Relaxed structures: SnGe2SiO8

One point defect at a time was put into SnGe2SiO8: Ge vacancy; Li interstitial. The perfect cell has 24 atoms. Its lattice was held, and the atoms relaxed.

A neutral Ge vacancy in SnGe2SiO8 (Cmmm), 24-atom cell, spin-polarized, relaxed in PBEsol (VASP):
23
Lattice="0 0 -6.2354 6.3467 0 0 -3.1733 -5.8656 3.1177" pbc="T T T"
O 3.173 -1.627 -5.024
O 0 -1.633 -4.34
Sn 0 -5.823 -3.118
Ge 3.173 -4.372 -3.118
O 1.888 -2.958 -3.118
O 4.458 -2.958 -3.118
Si 0 -2.904 -3.118
Ge 3.173 -1.527 -3.118
O 1.999 -0.155 -3.118
O 4.347 -0.155 -3.118
O 0 -4.158 -1.93
O 0 -1.633 -1.895
O 3.173 -4.219 -1.217
O 3.173 -1.627 -1.211
Sn 3.173 -5.838 0
Si 3.173 -2.92 0
O -1.388 -2.837 0
O 1.388 -2.837 0
Ge 0 -1.611 0
O 1.147 -0.01 0
O 5.199 -0.01 0
O 3.173 -4.219 1.217
O 0 -4.158 1.93

A neutral Li interstitial in SnGe2SiO8 (Cmmm), 24-atom cell, relaxed in PBEsol (VASP):
{"group": "C2", "cell": {"a": 8.897, "b": 11.731, "c": 6.235, "beta": 134.49}, "sites": [["Ge", "4c", 0.2473, 0.8862, 0.9922], ["Ge", "4c", 0.2474, 0.1282, 0.9923], ["Li", "2b", 0, 0.5071, 0.5], ["O", "4c", 0.0464, 0.0072, 0.808], ["O", "4c", 0.0491, 0.5072, 0.8255], ["O", "4c", 0.0679, 0.757, 0.8334], ["O", "4c", 0.068, 0.2574, 0.8335], ["O", "4c", 0.2309, 0.1188, 0.6759], ["O", "4c", 0.2309, 0.8956, 0.6759], ["O", "4c", 0.2328, 0.6147, 0.676], ["O", "4c", 0.2328, 0.3997, 0.676], ["Si", "4c", 0.2289, 0.0072, 0.4896], ["Sn", "4c", 0.25, 0.2572, 0.5]]}
